Relaxed structures: SrMgZn2F8

In SrMgZn2F8, one Zn atom in 8 was replaced by Al or Ga. All runs used one cell of 48 atoms, in which the atoms and the lattice relaxed.

SrMgZn2F8 (Cmmm), relaxed in PBEsol:
{"group": "Cmmm", "cell": {"a": 6.71, "b": 7.035, "c": 6.639}, "sites": [["F", "4i", 0, 0.3307, 0], ["F", "4j", 0, 0.2979, 0.5], ["F", "8o", 0.2063, 0, 0.2867], ["Mg", "2d", 0, 0, 0.5], ["Sr", "2a", 0, 0, 0], ["Zn", "4l", 0, 0.5, 0.2663]]}

Al substituting for Zn in SrMgZn2F8 (Cmmm), 1 in 8, relaxed in r2SCAN:
{"group": "Fmm2", "cell": {"a": 13.205, "b": 13.855, "c": 13.698}, "sites": [["Al", "4a", 0, 0, 0.0912], ["F", "8c", 0, 0.0871, 0.1846], ["F", "8c", 0, 0.0898, 0.749], ["F", "8c", 0, 0.0929, 0.9966], ["F", "8c", 0, 0.1023, 0.5156], ["F", "8d", 0.1378, 0, 0.0919], ["F", "8d", 0.149, 0, 0.8838], ["F", "8d", 0.1506, 0, 0.3995], ["F", "8d", 0.1535, 0, 0.6119], ["F", "16e", 0.1014, 0.2447, 0.9021], ["F", "16e", 0.1032, 0.2447, 0.6121], ["F", "16e", 0.2161, 0.1691, 0.2566], ["F", "16e", 0.2484, 0.1486, 0.0041], ["Mg", "8c", 0, 0.2486, 0.5081], ["Mg", "8d", 0.2484, 0, 0.9986], ["Sr", "8c", 0, 0.2369, 0.2577], ["Sr", "8d", 0.2319, 0, 0.2465], ["Zn", "4a", 0, 0, 0.408], ["Zn", "4a", 0, 0, 0.6267], ["Zn", "4a", 0, 0, 0.8678], ["Zn", "8b", 0.25, 0.25, 0.1201], ["Zn", "8b", 0.25, 0.25, 0.389]]}

Al substituting for Zn in SrMgZn2F8 (Cmmm), 1 in 8, relaxed in PBEsol:
{"group": "Fmm2", "cell": {"a": 13.25, "b": 13.931, "c": 13.649}, "sites": [["Al", "4a", 0, 0, 0.0954], ["F", "8c", 0, 0.0865, 0.1907], ["F", "8c", 0, 0.0895, 0.7503], ["F", "8c", 0, 0.0926, 0.9995], ["F", "8c", 0, 0.1031, 0.5166], ["F", "8d", 0.1383, 0, 0.0945], ["F", "8d", 0.1485, 0, 0.3963], ["F", "8d", 0.1491, 0, 0.8845], ["F", "8d", 0.1529, 0, 0.6111], ["F", "16e", 0.1009, 0.2455, 0.8997], ["F", "16e", 0.1029, 0.2464, 0.6118], ["F", "16e", 0.2217, 0.1675, 0.2553], ["F", "16e", 0.2489, 0.1486, 0.0028], ["Mg", "8c", 0, 0.2495, 0.5069], ["Mg", "8d", 0.2489, 0, 0.998], ["Sr", "8c", 0, 0.2391, 0.256], ["Sr", "8d", 0.2357, 0, 0.2464], ["Zn", "4a", 0, 0, 0.4122], ["Zn", "4a", 0, 0, 0.6283], ["Zn", "4a", 0, 0, 0.87], ["Zn", "8b", 0.25, 0.25, 0.1197], ["Zn", "8b", 0.25, 0.25, 0.3874]]}

Ga substituting for Zn in SrMgZn2F8 (Cmmm), 1 in 8, relaxed in r2SCAN:
{"group": "Fmm2", "cell": {"a": 13.278, "b": 13.978, "c": 13.661}, "sites": [["F", "8c", 0, 0.0878, 0.1962], ["F", "8c", 0, 0.088, 0.7496], ["F", "8c", 0, 0.0964, 0.9955], ["F", "8c", 0, 0.1026, 0.5148], ["F", "8d", 0.1434, 0, 0.0953], ["F", "8d", 0.1481, 0, 0.8872], ["F", "8d", 0.1492, 0, 0.3976], ["F", "8d", 0.1512, 0, 0.6103], ["F", "16e", 0.1016, 0.2466, 0.9005], ["F", "16e", 0.1031, 0.2465, 0.6108], ["F", "16e", 0.2244, 0.1676, 0.255], ["F", "16e", 0.2492, 0.1486, 0.0029], ["Ga", "4a", 0, 0, 0.095], ["Mg", "8c", 0, 0.2474, 0.5065], ["Mg", "8d", 0.2495, 0, 0.4983], ["Sr", "8c", 0, 0.2416, 0.2563], ["Sr", "8d", 0.238, 0, 0.2477], ["Zn", "4a", 0, 0, 0.4078], ["Zn", "4a", 0, 0, 0.6257], ["Zn", "4a", 0, 0, 0.8698], ["Zn", "8b", 0.25, 0.25, 0.1194], ["Zn", "8b", 0.25, 0.25, 0.3878]]}

Ga substituting for Zn in SrMgZn2F8 (Cmmm), 1 in 8, relaxed in PBEsol:
{"group": "Fmm2", "cell": {"a": 13.334, "b": 14.06, "c": 13.586}, "sites": [["F", "8c", 0, 0.087, 0.2054], ["F", "8c", 0, 0.0874, 0.7511], ["F", "8c", 0, 0.096, 0.999], ["F", "8c", 0, 0.1034, 0.5145], ["F", "8d", 0.144, 0, 0.0984], ["F", "8d", 0.1465, 0, 0.3944], ["F", "8d", 0.1484, 0, 0.8883], ["F", "8d", 0.1503, 0, 0.6092], ["F", "16e", 0.1011, 0.2482, 0.8976], ["F", "16e", 0.1028, 0.2488, 0.6101], ["F", "16e", 0.2343, 0.1659, 0.2533], ["F", "16e", 0.2498, 0.1487, 0.0013], ["Ga", "4a", 0, 0, 0.1011], ["Mg", "8c", 0, 0.2484, 0.5049], ["Mg", "8d", 0.249, 0, 0.4978], ["Sr", "8c", 0, 0.2446, 0.2539], ["Sr", "8d", 0.2422, 0, 0.2479], ["Zn", "4a", 0, 0, 0.4108], ["Zn", "4a", 0, 0, 0.6271], ["Zn", "4a", 0, 0, 0.8731], ["Zn", "8b", 0.25, 0.25, 0.1186], ["Zn", "8b", 0.25, 0.25, 0.3859]]}
